Tetragonal GaAlPSb from first principles

The starting structure is that of AlP (F-43m), with 1/2 of the P replaced by Sb and 1/2 of the Al replaced by Ga in one ordered arrangement.

Method
Structure relaxed by r2SCAN in the program VASP. Also run on that structure: the hybrid HSE06 (VASP). Relaxed separately: PBEsol (VASP).

Computing times, on virtual CPUs of a shared Intel Xeon server
Method | k-points | One run
r2SCAN (VASP) | 6×6×2 | not given
PBEsol (VASP) | 6×6×2 | not given
rSCAN (GPAW) | 6×6×2 | 4.8 min on 2 CPUs
TASK (VASP) | 6×6×2 | not given
B3LYP (VASP) | 4×4×1 | not given
HSE06 (VASP) | 10×10×4 | not given
One run is the wall time to compute the 8-atom cell from scratch, at fixed geometry with those k-points, plus any analysis of its bands, orbitals and charges, which differs between methods. HSE06 (VASP) takes its exact exchange from every second k-point along each axis.

Spin-orbit coupling is left out of the properties listed below, though the crystal holds Sb. The formation energy's elemental references include orthorhombic P. The hardness isn't simulated, but is estimated as 0.151 times the shear modulus, by Teter's empirical rule. In tests on known covalent crystals, that was typically within 20% of the measured hardness, and at times 50% off. It leaves out the hardening of real samples by alloying, dopants and other defects.

Structure
The crystal is tetragonal (P-4m2). Its primitive cell in fractional coordinates:
a, b, c = 4.104, 4.104, 11.639 Å; α, β, γ = 90°, 90°, 90°
Al 0.5 0 0.8886
Al 0 0.5 0.1114
P 0.5 0.5 0.5
P 0.5 0.5 0
Ga 0 0.5 0.6113
Ga 0.5 0 0.3887
Sb 0 0 0.7489
Sb 0 0 0.2511

Properties
Band gap (eV): r2SCAN gives 0.71, HSE06 gives 1.03, PBEsol gives 0.31
Formation energy (eV/atom): r2SCAN gives −0.354, PBEsol gives −0.226
Volume per atom (Å³): r2SCAN gives 24.50, PBEsol gives 24.33
Bulk modulus (GPa): r2SCAN gives 69, PBEsol gives 66
Vickers hardness estimate (GPa): r2SCAN gives 6.3, PBEsol gives 5.6

In r2SCAN the gap is direct; the valence edge is mainly Sb p and P p. The hybrid B3LYP in the program VASP disagrees on the band gap, giving 1.49 eV.

Stability
At 0 K, PBEsol finds no imaginary vibration at the zone centre.